Relaxed structures: Ge3Sn3Si2

In Ge3Sn3Si2, a fraction x of the Ge atoms was replaced by C. Every composition used one cell of 8 atoms with 3 of these sites, and the atoms and the lattice relaxed.

Ge2CSn3Si2 (Cm), relaxed in PBEsol (GPAW):
{"group": "Cm", "cell": {"a": 7.966, "b": 8.053, "c": 6.833, "beta": 124.99}, "sites": [["C", "2a", 0.0114, 0, 0.9859], ["Ge", "4b", 0.0068, 0.2279, 0.5156], ["Si", "2a", 0.1063, 0, 0.7853], ["Si", "2a", 0.4736, 0, 0.9853], ["Sn", "2a", 0.1639, 0.5, 0.7634], ["Sn", "4b", 0.1156, 0.221, 0.2245]]}

GeC2Sn3Si2 (P1), relaxed in r2SCAN (VASP):
8
Lattice="2.608 2.7459 -5.2232 -2.7653 -2.7295 -5.3087 -2.6168 2.7298 5.2225" pbc="T T T"
Sn -1.742 1.327 -6.587
Si 0.034 0.132 -5.179
C 2.472 2.644 -5.116
Si 1.268 1.728 -3.941
Ge -2.847 0.131 -2.766
C 0.094 2.639 -2.742
Sn -1.067 1.345 -1.333
Sn -4.005 1.047 1.246

GeC2Sn3Si2 (P1), relaxed in PBEsol (GPAW):
8
Lattice="2.6021 2.7424 -5.1867 -2.7562 -2.7251 -5.2697 -2.6116 2.726 5.1855" pbc="T T T"
Sn -1.747 1.323 -6.536
Si 0.035 0.129 -5.138
C 2.472 2.647 -5.085
Si 1.264 1.739 -3.915
Ge -2.838 0.127 -2.749
C 0.089 2.642 -2.717
Sn -1.053 1.341 -1.325
Sn -3.994 1.034 1.238

C3Sn3Si2 (Cm), relaxed in PBEsol (GPAW):
{"group": "Cm", "cell": {"a": 7.307, "b": 7.2, "c": 6.146, "beta": 124.86}, "sites": [["C", "2a", 0.4872, 0.5, 0.0233], ["C", "4b", 0.4938, 0.2738, 0.4823], ["Si", "2a", 0.0345, 0.5, 0.0185], ["Si", "2a", 0.4156, 0.5, 0.2751], ["Sn", "2a", 0.3531, 0, 0.2594], ["Sn", "4b", 0.361, 0.2741, 0.7295]]}
